Cubic Hf2Pt6B from first principles

Hf2Pt6B was modelled from Ti2Co6B (Fm-3m) by replacing Co by Pt, then replacing Ti by Hf.

Method
r2SCAN: meta-GGA DFT (VASP), gave the structure
HSE06: hybrid DFT (VASP), at the r2SCAN geometry
PBEsol: plane-wave DFT (Quantum ESPRESSO), relaxed for itself
PET-OMat-S: machine-learned potential, relaxed for itself

Computing times, on virtual CPUs of a shared Intel Xeon server
Method | k-points | One run
r2SCAN (VASP) | 7×7×7 | not given
r2SCAN (GPAW) | 7×7×7 | 6.8 min on 8 CPUs
PBEsol (Quantum ESPRESSO) | 7×7×7 | not given
rSCAN (VASP) | 7×7×7 | not given
MS-PBEl (VASP) | 7×7×7 | not given
HSE06 (VASP) | 6×6×6 | not given
HSE12 (VASP) | 6×6×6 | not given
RPA@PBEsol (VASP) | n/a | not given
PET-OMat-S | n/a | under 1 s on 1 CPU
One run is the wall time to compute the 9-atom cell from scratch, at fixed geometry with those k-points, plus any analysis of its bands, orbitals and charges, which differs between methods. HSE06 (VASP) takes its exact exchange from every second k-point along each axis. HSE12 (VASP) takes its exact exchange from every second k-point along each axis. The RPA's time for a cell covers about twenty starts of its program, on the primitive cell and several k-meshes, which count as one run.

A machine-learned potential finds that this structure, once disturbed, distorts and gains at least 117 meV per atom. HSE06 tends to make a metal's bands too wide and its moments too large, so a GGA is often nearer to measurement. The density of states is a broadened average over interpolated bands, and can be 20% or more from the value at the Fermi level itself.

Properties
Method | Formation energy (eV/atom) | Volume per atom (Å³) | Density of states at E_F (states/eV per atom)
r2SCAN | −0.804 | 15.52 | 0.91
HSE06 | n/a | n/a | 0.57
PBEsol | −0.768 | 15.23 | 1.00
PET-OMat-S | −0.774 | 15.77 | n/a

It has no band gap in r2SCAN. It has none in HSE06 or HSE12 either.

Stability
At 0 K, PET-OMat-S finds it unstable against strain. The RPA's numerical error is about 5 meV per atom in a crystal with a clear gap and 15 in one without, or at times three times that, so it doesn't resolve smaller differences. In RPA@PBEsol (VASP), at the r2SCAN geometry and so with some strain energy, this crystal's formation energy from the elements is −0.745 eV/atom.

Structure
The crystal is cubic (Fm-3m). Its primitive cell in JSON:
{"lattice_angstrom": [[0.0, 4.1179, 4.1179], [4.1179, 0.0, 4.1179], [4.1179, 4.1179, 0.0]], "species": ["B", "Hf", "Hf", "Pt", "Pt", "Pt", "Pt", "Pt", "Pt"], "fractional": [[0.0, 0.0, 0.0], [0.25, 0.25, 0.25], [0.75, 0.75, 0.75], [0.7422, 0.2578, 0.2578], [0.2578, 0.7422, 0.7422], [0.2578, 0.7422, 0.2578], [0.7422, 0.2578, 0.7422], [0.2578, 0.2578, 0.7422], [0.7422, 0.7422, 0.2578]]}